Relaxed structures: Sc4GeAsTe2

In Sc4GeAsTe2, one As atom in 4 was replaced by Al, Sn or Sb. All runs used one cell of 32 atoms, in which the atoms and the lattice relaxed.

Al substituting for As in Sc4GeAsTe2 (P2/m), 1 in 4, relaxed in r2SCAN:
{"group": "C2/m", "cell": {"a": 13.886, "b": 16.054, "c": 8.138, "beta": 124.65}, "sites": [["Al", "2a", 0, 0, 0], ["As", "2b", 0, 0.5, 0], ["As", "4g", 0, 0.2504, 0], ["Ge", "8j", 0.2495, 0.3747, 0.9994], ["Sc", "4i", 0.2407, 0.5, 0.2153], ["Sc", "4i", 0.2437, 0, 0.2242], ["Sc", "8j", 0.011, 0.1262, 0.7779], ["Sc", "8j", 0.0132, 0.3748, 0.7851], ["Sc", "8j", 0.2396, 0.2504, 0.2157], ["Te", "2c", 0, 0, 0.5], ["Te", "2d", 0, 0.5, 0.5], ["Te", "4h", 0, 0.2514, 0.5], ["Te", "8j", 0.2489, 0.3747, 0.4973]]}

Al substituting for As in Sc4GeAsTe2 (P2/m), 1 in 4, relaxed in PBEsol:
{"group": "C2/m", "cell": {"a": 13.687, "b": 15.846, "c": 8.026, "beta": 124.58}, "sites": [["Al", "2a", 0, 0, 0], ["As", "2b", 0, 0.5, 0], ["As", "4g", 0, 0.2501, 0], ["Ge", "8j", 0.2498, 0.125, 0.0006], ["Sc", "4i", 0.2409, 0.5, 0.2169], ["Sc", "4i", 0.2459, 0, 0.2283], ["Sc", "8j", 0.0098, 0.1276, 0.7739], ["Sc", "8j", 0.0125, 0.375, 0.7845], ["Sc", "8j", 0.2397, 0.2507, 0.2173], ["Te", "2c", 0, 0, 0.5], ["Te", "2d", 0, 0.5, 0.5], ["Te", "4h", 0, 0.2521, 0.5], ["Te", "8j", 0.249, 0.3747, 0.4978]]}

Al substituting for As in Sc4GeAsTe2 (P2/m), 1 in 4, relaxed in HSE06:
{"group": "C2/m", "cell": {"a": 13.853, "b": 16.018, "c": 8.119, "beta": 124.64}, "sites": [["Al", "2a", 0, 0, 0], ["As", "2b", 0, 0.5, 0], ["As", "4g", 0, 0.2504, 0], ["Ge", "8j", 0.2494, 0.3747, 0.9995], ["Sc", "4i", 0.2407, 0.5, 0.2154], ["Sc", "4i", 0.2432, 0, 0.2238], ["Sc", "8j", 0.0109, 0.1257, 0.7783], ["Sc", "8j", 0.0134, 0.3746, 0.7852], ["Sc", "8j", 0.2396, 0.2504, 0.2154], ["Te", "2c", 0, 0, 0.5], ["Te", "2d", 0, 0.5, 0.5], ["Te", "4h", 0, 0.2512, 0.5], ["Te", "8j", 0.2485, 0.3746, 0.4967]]}

Sn substituting for As in Sc4GeAsTe2 (P2/m), 1 in 4, relaxed in r2SCAN:
{"group": "C2/m", "cell": {"a": 13.949, "b": 16.091, "c": 8.16, "beta": 124.79}, "sites": [["As", "2b", 0, 0.5, 0], ["As", "4g", 0, 0.2506, 0], ["Ge", "8j", 0.249, 0.3746, 0.0001], ["Sc", "4i", 0.2401, 0.5, 0.2165], ["Sc", "4i", 0.2475, 0, 0.2236], ["Sc", "8j", 0.0127, 0.3756, 0.7865], ["Sc", "8j", 0.0133, 0.1293, 0.7763], ["Sc", "8j", 0.2395, 0.2503, 0.2157], ["Sn", "2a", 0, 0, 0], ["Te", "2c", 0, 0, 0.5], ["Te", "2d", 0, 0.5, 0.5], ["Te", "4h", 0, 0.2536, 0.5], ["Te", "8j", 0.2496, 0.3747, 0.4987]]}

Sn substituting for As in Sc4GeAsTe2 (P2/m), 1 in 4, relaxed in PBEsol:
{"group": "C2/m", "cell": {"a": 13.763, "b": 15.875, "c": 8.051, "beta": 124.79}, "sites": [["As", "2b", 0, 0.5, 0], ["As", "4g", 0, 0.2504, 0], ["Ge", "8j", 0.2492, 0.3747, 0.9999], ["Sc", "4i", 0.2403, 0.5, 0.2182], ["Sc", "4i", 0.2484, 0, 0.2265], ["Sc", "8j", 0.0118, 0.3757, 0.7851], ["Sc", "8j", 0.0122, 0.1299, 0.7735], ["Sc", "8j", 0.2398, 0.2504, 0.2177], ["Sn", "2a", 0, 0, 0], ["Te", "2c", 0, 0, 0.5], ["Te", "2d", 0, 0.5, 0.5], ["Te", "4h", 0, 0.2543, 0.5], ["Te", "8j", 0.2498, 0.3749, 0.4993]]}

Sn substituting for As in Sc4GeAsTe2 (P2/m), 1 in 4, relaxed in HSE06:
{"group": "C2/m", "cell": {"a": 13.915, "b": 16.05, "c": 8.139, "beta": 124.81}, "sites": [["As", "2b", 0, 0.5, 0], ["As", "4g", 0, 0.2505, 0], ["Ge", "8j", 0.2488, 0.3745, 0], ["Sc", "4i", 0.2401, 0.5, 0.2165], ["Sc", "4i", 0.2475, 0, 0.2234], ["Sc", "8j", 0.0126, 0.3755, 0.7865], ["Sc", "8j", 0.0133, 0.1292, 0.7762], ["Sc", "8j", 0.2395, 0.2502, 0.2156], ["Sn", "2a", 0, 0, 0], ["Te", "2c", 0, 0, 0.5], ["Te", "2d", 0, 0.5, 0.5], ["Te", "4h", 0, 0.2536, 0.5], ["Te", "8j", 0.2495, 0.3747, 0.4986]]}

Sb substituting for As in Sc4GeAsTe2 (P2/m), 1 in 4, relaxed in r2SCAN:
{"group": "C2/m", "cell": {"a": 13.947, "b": 16.084, "c": 8.156, "beta": 124.78}, "sites": [["As", "2b", 0, 0.5, 0], ["As", "4g", 0, 0.2505, 0], ["Ge", "8j", 0.2492, 0.3746, 0.0004], ["Sb", "2a", 0, 0, 0], ["Sc", "4i", 0.2398, 0.5, 0.2168], ["Sc", "4i", 0.2489, 0, 0.2222], ["Sc", "8j", 0.0126, 0.3758, 0.7869], ["Sc", "8j", 0.0147, 0.1308, 0.7766], ["Sc", "8j", 0.2394, 0.2502, 0.2159], ["Te", "2c", 0, 0, 0.5], ["Te", "2d", 0, 0.5, 0.5], ["Te", "4h", 0, 0.2542, 0.5], ["Te", "8j", 0.2497, 0.1251, 0.4998]]}

Sb substituting for As in Sc4GeAsTe2 (P2/m), 1 in 4, relaxed in PBEsol:
{"group": "C2/m", "cell": {"a": 13.762, "b": 15.866, "c": 8.05, "beta": 124.79}, "sites": [["As", "2b", 0, 0.5, 0], ["As", "4g", 0, 0.2504, 0], ["Ge", "8j", 0.2492, 0.3747, 0.0002], ["Sb", "2a", 0, 0, 0], ["Sc", "4i", 0.24, 0.5, 0.2186], ["Sc", "4i", 0.2491, 0, 0.2244], ["Sc", "8j", 0.0115, 0.3759, 0.7853], ["Sc", "8j", 0.0137, 0.131, 0.7746], ["Sc", "8j", 0.2398, 0.2503, 0.218], ["Te", "2c", 0, 0, 0.5], ["Te", "2d", 0, 0.5, 0.5], ["Te", "4h", 0, 0.2549, 0.5], ["Te", "8j", 0.2495, 0.125, 0.4993]]}

Sb substituting for As in Sc4GeAsTe2 (P2/m), 1 in 4, relaxed in HSE06:
{"group": "C2/m", "cell": {"a": 13.908, "b": 16.038, "c": 8.132, "beta": 124.8}, "sites": [["As", "2b", 0, 0.5, 0], ["As", "4g", 0, 0.2504, 0], ["Ge", "8j", 0.2491, 0.3746, 0.0003], ["Sb", "2a", 0, 0, 0], ["Sc", "4i", 0.2399, 0.5, 0.2168], ["Sc", "4i", 0.2489, 0, 0.2223], ["Sc", "8j", 0.0124, 0.3758, 0.7868], ["Sc", "8j", 0.0146, 0.1307, 0.7763], ["Sc", "8j", 0.2394, 0.2502, 0.2159], ["Te", "2c", 0, 0, 0.5], ["Te", "2d", 0, 0.5, 0.5], ["Te", "4h", 0, 0.2543, 0.5], ["Te", "8j", 0.2496, 0.1251, 0.4997]]}
